Relaxed structures: GaAlN2

Films of GaAlN2 with (100) faces were cut to different thicknesses. Each has the bulk's composition, and bare surfaces. Indices refer to the conventional cell of the ordered crystal (Pmn21). On the hexagonal axes of the simpler crystal in which Al and Ga aren't told apart, (100) is of the type {11-20}. The in-plane lattice was held at the bulk's, and all atoms relaxed.

The (100) surface of GaAlN2 (Pmn21), 4.8 Å film, relaxed in PBE (VASP):
12
Lattice="5.4948 0 0 0 5.1363 0 0 0 16.1718" pbc="T T F"
N 2.276 0.65 6.454
N 0.4 3.28 6.525
Ga 2.09 2.485 6.645
Al 0.624 5.061 6.686
Ga 3.226 0.048 8.086
N 5.082 0.697 8.086
Al 5.026 2.623 8.086
N 3.236 3.212 8.086
Ga 2.09 2.485 9.527
Al 0.624 5.061 9.485
N 0.4 3.28 9.647
N 2.276 0.65 9.718

The (100) surface of GaAlN2 (Pmn21), 6.3 Å film, relaxed in PBE (VASP):
16
Lattice="5.4948 0 0 0 5.1363 0 0 0 17.7577" pbc="T T F"
N 2.28 0.65 6.452
N 0.437 3.281 6.552
Ga 2.113 2.477 6.694
Al 0.647 5.054 6.74
Ga 3.247 0.027 8.001
Al 5.035 2.601 8.031
N 5.095 0.687 8.08
N 3.248 3.198 8.081
Al 0.459 0.033 9.727
N 2.246 0.63 9.677
N 0.4 3.256 9.678
Ga 2.248 2.596 9.757
Al 4.848 2.486 11.017
Ga 3.382 5.046 11.064
N 5.058 0.713 11.206
N 3.215 3.218 11.306

The (100) surface of GaAlN2 (Pmn21), 7.9 Å film, relaxed in PBE (VASP):
20
Lattice="5.4948 0 0 0 5.1363 0 0 0 19.3436" pbc="T T F"
N 2.267 0.645 6.449
N 0.42 3.278 6.552
Ga 2.097 2.473 6.671
Al 0.631 5.051 6.732
Ga 3.225 0.029 8.021
N 5.077 0.685 8.083
Al 5.032 2.602 8.053
N 3.244 3.197 8.062
Al 0.446 0.021 9.672
N 2.257 0.61 9.672
Ga 2.259 2.589 9.672
N 0.381 3.236 9.672
Ga 3.225 0.029 11.322
N 5.077 0.685 11.261
Al 5.032 2.602 11.29
N 3.244 3.197 11.282
Al 0.631 5.051 12.611
Ga 2.097 2.473 12.673
N 0.42 3.278 12.791
N 2.267 0.645 12.895

The (100) surface of GaAlN2 (Pmn21), 9.5 Å film, relaxed in PBE (VASP):
24
Lattice="5.4948 0 0 0 5.1363 0 0 0 20.9295" pbc="T T F"
N 2.279 0.644 6.445
N 0.436 3.276 6.559
Ga 2.113 2.471 6.674
Al 0.645 5.05 6.737
Ga 3.242 0.023 8.008
N 5.091 0.683 8.086
Al 5.045 2.598 8.054
N 3.258 3.194 8.063
Al 0.453 0.02 9.69
N 2.258 0.612 9.655
Ga 2.274 2.587 9.686
N 0.402 3.238 9.677
Ga 3.221 0.019 11.243
Al 5.042 2.588 11.239
N 5.093 0.67 11.253
N 3.236 3.18 11.275
N 0.404 3.251 12.843
Al 0.45 0.03 12.876
N 2.237 0.626 12.867
Ga 2.253 2.592 12.922
Al 4.85 2.482 14.192
Ga 3.382 5.039 14.256
N 5.059 0.708 14.37
N 3.216 3.212 14.484
